Relaxed structures: SnPt2Se6

In SnPt2Se6, one Se atom in 24 (site 1 of 3) was replaced by P, Cl or Sb. All runs used one cell of 36 atoms, in which the atoms and the lattice relaxed.

SnPt2Se6 (P-3m1), relaxed in r2SCAN+D3(BJ) (VASP):
{"group": "P-3m1", "cell": {"a": 3.758, "c": 16.755}, "sites": [["Pt", "2c", 0, 0, 0.1526], ["Se", "2d", "1/3", "2/3", 0.0766], ["Se", "2d", "1/3", "2/3", 0.4045], ["Se", "2d", "1/3", "2/3", 0.7704], ["Sn", "1b", 0, 0, 0.5]]}

P substituting for Se (site 1 of 3) in SnPt2Se6 (P-3m1), 1 in 24, relaxed in r2SCAN+D3(BJ) (VASP):
{"group": "P3m1", "cell": {"a": 7.513, "c": 16.52}, "sites": [["P", "1a", 0, 0, 0.0814], ["Pt", "1c", "2/3", "1/3", 0.1478], ["Pt", "1c", "2/3", "1/3", 0.8531], ["Pt", "3d", 0.1643, 0.3286, 0.1464], ["Pt", "3d", 0.1665, 0.333, 0.8515], ["Se", "1a", 0, 0, 0.4024], ["Se", "1a", 0, 0, 0.7734], ["Se", "1b", "1/3", "2/3", 0.2294], ["Se", "1b", "1/3", "2/3", 0.5961], ["Se", "1b", "1/3", "2/3", 0.9276], ["Se", "3d", 0.0004, 0.5002, 0.0716], ["Se", "3d", 0.3296, 0.1648, 0.9293], ["Se", "3d", 0.3308, 0.1654, 0.2247], ["Se", "3d", 0.3321, 0.1661, 0.5965], ["Se", "3d", 0.5007, 0.0014, 0.4028], ["Se", "3d", 0.5007, 0.0015, 0.774], ["Sn", "1c", "2/3", "1/3", 0.5003], ["Sn", "3d", 0.1667, 0.3334, 0.4992]]}

P substituting for Se (site 1 of 3) in SnPt2Se6 (P-3m1), 1 in 24, relaxed in PBE+D3(BJ) (VASP):
{"group": "P3m1", "cell": {"a": 7.573, "c": 15.577}, "sites": [["P", "1a", 0, 0, 0.0803], ["Pt", "1c", "2/3", "1/3", 0.151], ["Pt", "1c", "2/3", "1/3", 0.8502], ["Pt", "3d", 0.1641, 0.3282, 0.1496], ["Pt", "3d", 0.1665, 0.333, 0.8484], ["Se", "1a", 0, 0, 0.3951], ["Se", "1a", 0, 0, 0.7666], ["Se", "1b", "1/3", "2/3", 0.2357], ["Se", "1b", "1/3", "2/3", 0.6028], ["Se", "1b", "1/3", "2/3", 0.929], ["Se", "3d", 0.0006, 0.5003, 0.0706], ["Se", "3d", 0.3293, 0.1646, 0.9307], ["Se", "3d", 0.331, 0.1655, 0.2316], ["Se", "3d", 0.3314, 0.1657, 0.6036], ["Se", "3d", 0.5007, 0.0014, 0.7672], ["Se", "3d", 0.5011, 0.0023, 0.3957], ["Sn", "1c", "2/3", "1/3", 0.5009], ["Sn", "3d", 0.1667, 0.3334, 0.4988]]}

Cl substituting for Se (site 1 of 3) in SnPt2Se6 (P-3m1), 1 in 24, relaxed in r2SCAN+D3(BJ) (VASP):
{"group": "P3m1", "cell": {"a": 7.509, "c": 16.843}, "sites": [["Cl", "1a", 0, 0, 0.0808], ["Pt", "1c", "2/3", "1/3", 0.1551], ["Pt", "1c", "2/3", "1/3", 0.8443], ["Pt", "3d", 0.1668, 0.3335, 0.845], ["Pt", "3d", 0.1709, 0.3417, 0.1577], ["Se", "1a", 0, 0, 0.4039], ["Se", "1a", 0, 0, 0.7685], ["Se", "1b", "1/3", "2/3", 0.2323], ["Se", "1b", "1/3", "2/3", 0.594], ["Se", "1b", "1/3", "2/3", 0.9208], ["Se", "3d", 0.0007, 0.5004, 0.7683], ["Se", "3d", 0.0012, 0.5006, 0.0796], ["Se", "3d", 0.0018, 0.5009, 0.4035], ["Se", "3d", 0.3338, 0.1669, 0.5937], ["Se", "3d", 0.3346, 0.1673, 0.9208], ["Se", "3d", 0.3353, 0.1676, 0.2329], ["Sn", "1c", "2/3", "1/3", 0.4985], ["Sn", "3d", 0.1668, 0.3335, 0.499]]}

Cl substituting for Se (site 1 of 3) in SnPt2Se6 (P-3m1), 1 in 24, relaxed in PBE+D3(BJ) (VASP) (doubtful: it relaxed to a cell whose proportions differ from the given one's by over 8%):
{"group": "P3m1", "cell": {"a": 7.596, "c": 15.548}, "sites": [["Cl", "1a", 0, 0, 0.0765], ["Pt", "1c", "2/3", "1/3", 0.156], ["Pt", "1c", "2/3", "1/3", 0.8444], ["Pt", "3d", 0.1668, 0.3335, 0.8457], ["Pt", "3d", 0.1693, 0.3387, 0.1582], ["Se", "1a", 0, 0, 0.3946], ["Se", "1a", 0, 0, 0.7636], ["Se", "1b", "1/3", "2/3", 0.2366], ["Se", "1b", "1/3", "2/3", 0.6024], ["Se", "1b", "1/3", "2/3", 0.9267], ["Se", "3d", 0.0002, 0.5001, 0.0751], ["Se", "3d", 0.001, 0.5005, 0.7634], ["Se", "3d", 0.0056, 0.5028, 0.3929], ["Se", "3d", 0.335, 0.1675, 0.2393], ["Se", "3d", 0.3356, 0.1678, 0.9262], ["Se", "3d", 0.3357, 0.1679, 0.6016], ["Sn", "1c", "2/3", "1/3", 0.4958], ["Sn", "3d", 0.1666, 0.3333, 0.4988]]}

Sb substituting for Se (site 1 of 3) in SnPt2Se6 (P-3m1), 1 in 24, relaxed in r2SCAN+D3(BJ) (VASP):
{"group": "P3m1", "cell": {"a": 7.555, "c": 16.52}, "sites": [["Pt", "1c", "2/3", "1/3", 0.1503], ["Pt", "1c", "2/3", "1/3", 0.8493], ["Pt", "3d", 0.1667, 0.3333, 0.8488], ["Pt", "3d", 0.1696, 0.3392, 0.1511], ["Sb", "1a", 0, 0, 0.0661], ["Se", "1a", 0, 0, 0.4031], ["Se", "1a", 0, 0, 0.7709], ["Se", "1b", "1/3", "2/3", 0.2407], ["Se", "1b", "1/3", "2/3", 0.5958], ["Se", "1b", "1/3", "2/3", 0.9252], ["Se", "3d", 0.0003, 0.5001, 0.7717], ["Se", "3d", 0.003, 0.5015, 0.0758], ["Se", "3d", 0.33, 0.165, 0.2261], ["Se", "3d", 0.3301, 0.165, 0.9256], ["Se", "3d", 0.3308, 0.1654, 0.5969], ["Se", "3d", 0.5014, 0.0028, 0.4038], ["Sn", "1c", "2/3", "1/3", 0.5017], ["Sn", "3d", 0.1667, 0.3335, 0.4993]]}

Sb substituting for Se (site 1 of 3) in SnPt2Se6 (P-3m1), 1 in 24, relaxed in PBE+D3(BJ) (VASP):
{"group": "P3m1", "cell": {"a": 7.622, "c": 15.548}, "sites": [["Pt", "1c", "2/3", "1/3", 0.1536], ["Pt", "1c", "2/3", "1/3", 0.8454], ["Pt", "3d", 0.1668, 0.3336, 0.8451], ["Pt", "3d", 0.1696, 0.3393, 0.1555], ["Sb", "1a", 0, 0, 0.0653], ["Se", "1a", 0, 0, 0.3954], ["Se", "1a", 0, 0, 0.7634], ["Se", "1b", "1/3", "2/3", 0.249], ["Se", "1b", "1/3", "2/3", 0.6025], ["Se", "1b", "1/3", "2/3", 0.9264], ["Se", "3d", 0.0003, 0.5001, 0.7641], ["Se", "3d", 0.0035, 0.5017, 0.0751], ["Se", "3d", 0.3292, 0.1646, 0.6041], ["Se", "3d", 0.3307, 0.1654, 0.2336], ["Se", "3d", 0.3309, 0.1654, 0.926], ["Se", "3d", 0.5022, 0.0045, 0.3965], ["Sn", "1c", "2/3", "1/3", 0.503], ["Sn", "3d", 0.1668, 0.3337, 0.4986]]}
